Trigonal Ta3PtS4Te4 from first principles

This crystal was built from Re3PtS4Te4 (R3m; itself made from ReSTe by substitution) by replacing Re by Ta.

Structure relaxed by r2SCAN in the program VASP. Relaxed separately: PBEsol (GPAW) and the machine-learned potential MACE-MPA-0.

Computing times, on virtual CPUs of a shared Intel Xeon server
Method | k-points | One run
r2SCAN (VASP) | 6×6×6 | not given
r2SCAN (GPAW) | 6×6×6 | 4.6 min on 8 CPUs
PBEsol (GPAW) | 6×6×6 | 2.4 min on 4 CPUs
MACE-MPA-0 | n/a | under 1 s on 1 CPU
One run is the wall time to compute the 12-atom cell from scratch, at fixed geometry with those k-points, plus any analysis of its bands, orbitals and charges, which differs between methods.

The formation energy's elemental references include the S8 molecule. The density of states is a broadened average over interpolated bands, and can be 20% or more from the value at the Fermi level itself.

data_Ta3PtS4Te4
_symmetry_space_group_name_H-M 'R3m'
_symmetry_Int_Tables_number 160
_cell_length_a 7.317
_cell_length_b 7.317
_cell_length_c 18.748
_cell_angle_alpha 90
_cell_angle_beta 90
_cell_angle_gamma 120
loop_
_atom_site_label
_atom_site_fract_x
_atom_site_fract_y
_atom_site_fract_z
S1 0 0 0.1236
S2 0.3212 0.1606 0.2955
Te1 0.5083 0.0167 0.1285
Te2 0 0 0.6205
Ta1 0.2744 0.1372 0.0312
Pt1 0 0 0.8902

Method | Formation energy (eV/atom) | Volume per atom (Å³) | Bulk modulus (GPa) | Density of states within 0.4 eV of E_F (states/eV per atom)
r2SCAN | −0.672 | 24.15 | n/a | 0.59
PBEsol | −0.615 | 22.82 | n/a | 0.59
MACE-MPA-0 | −0.596 | 24.24 | 49 | n/a

It has no band gap in r2SCAN. The hybrid HSE06 in the program VASP has no result, as it failed a test of convergence.

At 0 K, MACE-MPA-0 finds no imaginary vibration at the zone centre.